Crystal record: In4SbAs3Ge4S4 (R3m)

This crystal was built from InSbSnS (R3m) by replacing 75% of the Sb by As in an ordered pattern, then replacing Sn by Ge.

VASP relaxed the cell in r2SCAN, with PBE PAW potentials (S, Ge_d, As, In_d, Sb), a 500 eV cutoff, Gaussian smearing of 0.1 eV. A copy was also relaxed with PBEsol (GPAW) and the machine-learned potential PET-OMat-S.

Computing times, on virtual CPUs of a shared Intel Xeon server
Method | k-points | One run
r2SCAN (VASP) | 5×5×5 | not given
r2SCAN (GPAW) | 5×5×5 | 18 min on 8 CPUs
PBEsol (GPAW) | 5×5×5 | 2.4 min on 6 CPUs
MS0 (VASP) | 5×5×5 | not given
HSE06 (VASP) | 6×6×6 | not given
PET-OMat-S | n/a | under 1 s on 1 CPU
One run is the wall time to compute the 16-atom cell from scratch, at fixed geometry with those k-points, plus any analysis of its bands, orbitals and charges, which differs between methods. HSE06 (VASP) takes its exact exchange from every second k-point along each axis.

A machine-learned potential finds that this structure, once disturbed, distorts and gains at least 8 meV per atom. The formation energy's elemental references include the S8 molecule. The density of states is a broadened average over interpolated bands, and can be 20% or more from the value at the Fermi level itself.

The crystal is trigonal (R3m). Its primitive cell in POSCAR format:
In4SbAs3Ge4S4
1.0
0 5.2198 5.8904
-4.5204 -2.6099 5.8904
4.5204 -2.6099 5.8904
S In Ge As Sb
4 4 4 3 1
Direct
0.8588 0.8621 0.8621
0.8606 0.3606 0.3606
0.3621 0.8621 0.3588
0.3621 0.3588 0.8621
0.9919 0.0109 0.0109
0.0048 0.5048 0.5048
0.5109 0.0109 0.4919
0.5109 0.4919 0.0109
0.5299 0.0299 0.0299
0.523 0.5237 0.5237
0.0237 0.023 0.5237
0.0237 0.5237 0.023
0.8804 0.3804 0.879
0.8804 0.879 0.3804
0.379 0.3804 0.3804
0.3792 0.8792 0.8792

Method | Formation energy (eV/atom) | Volume per atom (Å³) | Density of states within 0.4 eV of E_F (states/eV per atom)
r2SCAN | −0.199 | 26.06 | 0.05
PBEsol | −0.152 | 25.25 | 0.06
PET-OMat-S | −0.141 | 27.17 | n/a

It has no band gap in r2SCAN, and the states at the Fermi level are mainly S p and Ge s.

At 0 K, PET-OMat-S finds it unstable, with imaginary vibration at the zone centre (down to 65i cm⁻¹).